Relaxed structures: Ti8C3N4

One point defect at a time was put into Ti8C3N4: N vacancy (site 2 of 3); Ti vacancy (next to 3 C and 2 N). The perfect cell has 30 atoms. Its lattice was held, and the atoms relaxed.

Ti8C3N4 (C2/m), relaxed in r2SCAN:
{"group": "C2/m", "cell": {"a": 8.528, "b": 8.537, "c": 6.026, "beta": 134.9}, "sites": [["C", "2a", 0, 0, 0], ["C", "4e", 0.25, 0.25, 0], ["N", "2b", 0, 0.5, 0], ["N", "2d", 0, 0.5, 0.5], ["N", "4f", 0.25, 0.25, 0.5], ["Ti", "4g", 0, 0.2479, 0], ["Ti", "4h", 0, 0.2574, 0.5], ["Ti", "4i", 0.2414, 0.5, 0.9852], ["Ti", "4i", 0.243, 0.5, 0.5012]]}

Ti8C3N4 (C2/m), relaxed in PBEsol:
{"group": "C2/m", "cell": {"a": 8.467, "b": 8.476, "c": 5.986, "beta": 134.9}, "sites": [["C", "2a", 0, 0, 0], ["C", "4e", 0.25, 0.25, 0], ["N", "2b", 0, 0.5, 0], ["N", "2d", 0, 0.5, 0.5], ["N", "4f", 0.25, 0.25, 0.5], ["Ti", "4g", 0, 0.2485, 0], ["Ti", "4h", 0, 0.2575, 0.5], ["Ti", "4i", 0.2413, 0.5, 0.9852], ["Ti", "4i", 0.2424, 0.5, 0.5006]]}

Ti8C3N4 (C2/m), relaxed in r2SCAN+D3(BJ)-ATM:
{"group": "C2/m", "cell": {"a": 8.506, "b": 8.514, "c": 6.011, "beta": 134.91}, "sites": [["C", "2a", 0, 0, 0], ["C", "4e", 0.25, 0.25, 0], ["N", "2b", 0, 0.5, 0], ["N", "2d", 0, 0.5, 0.5], ["N", "4f", 0.25, 0.25, 0.5], ["Ti", "4g", 0, 0.248, 0], ["Ti", "4h", 0, 0.2572, 0.5], ["Ti", "4i", 0.2416, 0.5, 0.9856], ["Ti", "4i", 0.2431, 0.5, 0.5011]]}

A neutral N vacancy (site 2 of 3) in Ti8C3N4 (C2/m), 30-atom cell, relaxed in r2SCAN:
{"group": "C2/m", "cell": {"a": 8.537, "b": 8.537, "c": 8.528, "beta": 90.14}, "sites": [["C", "4e", 0.25, 0.25, 0], ["C", "4f", 0.25, 0.25, 0.5], ["C", "4i", 0.2488, 0.5, 0.7504], ["N", "2c", 0, 0, 0.5], ["N", "4i", 0.2491, 0.5, 0.2505], ["N", "8j", 0, 0.2504, 0.2504], ["Ti", "4g", 0, 0.2471, 0], ["Ti", "4h", 0, 0.2416, 0.5], ["Ti", "4i", 0.0002, 0.5, 0.2517], ["Ti", "4i", 0.0003, 0, 0.2573], ["Ti", "4i", 0.2421, 0, 0.5007], ["Ti", "4i", 0.2496, 0.5, 0.002], ["Ti", "8j", 0.2499, 0.2522, 0.7517]]}

A neutral N vacancy (site 2 of 3) in Ti8C3N4 (C2/m), 30-atom cell, relaxed in PBEsol:
{"group": "C2/m", "cell": {"a": 8.48, "b": 8.476, "c": 8.467, "beta": 90.11}, "sites": [["C", "4e", 0.25, 0.25, 0], ["C", "4f", 0.25, 0.25, 0.5], ["C", "4i", 0.2489, 0.5, 0.7507], ["N", "2c", 0, 0, 0.5], ["N", "4i", 0.2491, 0.5, 0.25], ["N", "8j", 0, 0.2506, 0.25], ["Ti", "4g", 0, 0.2475, 0], ["Ti", "4h", 0, 0.2417, 0.5], ["Ti", "4i", 0, 0, 0.2581], ["Ti", "4i", 0.0002, 0.5, 0.2525], ["Ti", "4i", 0.2422, 0, 0.5009], ["Ti", "4i", 0.2499, 0.5, 0.0018], ["Ti", "8j", 0.25, 0.2514, 0.7515]]}

A neutral N vacancy (site 2 of 3) in Ti8C3N4 (C2/m), 30-atom cell, relaxed in r2SCAN+D3(BJ)-ATM:
{"group": "C2/m", "cell": {"a": 8.514, "b": 8.514, "c": 8.506, "beta": 90.13}, "sites": [["C", "4e", 0.25, 0.25, 0], ["C", "4f", 0.25, 0.25, 0.5], ["C", "4i", 0.2488, 0.5, 0.7504], ["N", "2c", 0, 0, 0.5], ["N", "4i", 0.249, 0.5, 0.2506], ["N", "8j", 0, 0.2504, 0.2504], ["Ti", "4g", 0, 0.247, 0], ["Ti", "4h", 0, 0.2418, 0.5], ["Ti", "4i", 0.0002, 0.5, 0.2517], ["Ti", "4i", 0.0002, 0, 0.2571], ["Ti", "4i", 0.2423, 0, 0.5007], ["Ti", "4i", 0.2494, 0.5, 0.0019], ["Ti", "8j", 0.2499, 0.2521, 0.7516]]}

A neutral Ti vacancy (next to 3 C and 2 N) in Ti8C3N4 (C2/m), 30-atom cell, relaxed in r2SCAN:
29
Lattice="-0.0094 -4.2683 -4.2684 -0.0094 4.2683 -4.2684 8.5284 0 0.0021" pbc="T T T"
Ti 0.092 0 -6.452
Ti 4.134 0 -6.453
Ti 2.116 -2.027 -6.4
Ti 2.116 2.027 -6.4
N 2.113 0 -6.328
Ti 0.025 -2.17 -4.273
C 2.127 -2.087 -4.291
Ti 4.208 -2.132 -4.271
C 6.389 -2.124 -4.272
Ti 2.104 0 -4.262
C 4.259 0 -4.276
N 8.514 0 -4.277
C 2.127 2.087 -4.291
Ti 4.208 2.132 -4.271
C 6.389 2.124 -4.272
Ti 0.025 2.17 -4.273
Ti 6.394 0 -4.215
N 0.012 -2.131 -2.137
N 4.239 -2.131 -2.136
Ti 6.391 -2.068 -2.139
Ti 4.299 0 -2.093
N 6.389 0 -2.136
Ti 8.478 0 -2.091
N 0.012 2.131 -2.137
N 4.239 2.131 -2.136
Ti 6.391 2.068 -2.139
Ti 6.385 0 -0.055
N 4.358 0 0
C 8.495 0 -0.002

A neutral Ti vacancy (next to 3 C and 2 N) in Ti8C3N4 (C2/m), 30-atom cell, relaxed in PBEsol:
29
Lattice="-0.0082 -4.2379 -4.2398 -0.0082 4.2379 -4.2398 8.4675 0 -0.0003" pbc="T T T"
Ti 2.102 -2.015 -6.359
Ti 0.091 0 -6.405
Ti 4.109 0 -6.41
Ti 2.102 2.015 -6.359
N 2.1 0 -6.292
C 2.112 -2.083 -4.263
C 2.112 2.083 -4.263
Ti 0.02 -2.145 -4.244
Ti 4.187 -2.121 -4.243
C 6.344 -2.11 -4.244
Ti 2.091 0 -4.241
C 4.228 0 -4.247
Ti 6.35 0 -4.186
N 8.455 0 -4.25
Ti 0.02 2.145 -4.244
Ti 4.187 2.121 -4.243
C 6.344 2.11 -4.244
N 0.008 -2.117 -2.123
N 4.212 -2.117 -2.124
Ti 6.345 -2.055 -2.124
Ti 4.275 0 -2.078
N 6.344 0 -2.12
Ti 8.412 0 -2.084
N 0.008 2.117 -2.123
N 4.212 2.117 -2.124
Ti 6.345 2.055 -2.124
Ti 6.343 0 -0.055
N 4.318 0 -0.002
C 8.445 0 -0.005

A neutral Ti vacancy (next to 3 C and 2 N) in Ti8C3N4 (C2/m), 30-atom cell, relaxed in r2SCAN+D3(BJ)-ATM:
29
Lattice="-0.009 -4.257 -4.2572 -0.009 4.257 -4.2572 8.5058 0 0.0013" pbc="T T T"
Ti 2.111 -2.024 -6.384
Ti 0.091 0 -6.434
Ti 4.126 0 -6.436
Ti 2.111 2.024 -6.384
N 2.108 0 -6.313
Ti 0.026 -2.163 -4.262
C 2.121 -2.085 -4.28
Ti 4.198 -2.128 -4.26
C 6.372 -2.118 -4.262
Ti 2.099 0 -4.25
C 4.248 0 -4.265
N 8.492 0 -4.267
C 2.121 2.085 -4.28
Ti 4.198 2.128 -4.26
C 6.372 2.118 -4.262
Ti 0.026 2.163 -4.262
Ti 6.377 0 -4.206
N 0.012 -2.125 -2.131
N 4.228 -2.125 -2.131
Ti 6.374 -2.064 -2.133
Ti 4.286 0 -2.088
N 6.372 0 -2.131
Ti 8.458 0 -2.086
N 0.012 2.125 -2.131
N 4.228 2.125 -2.131
Ti 6.374 2.064 -2.133
Ti 6.369 0 -0.053
N 4.344 0 0
C 8.475 0 -0.002
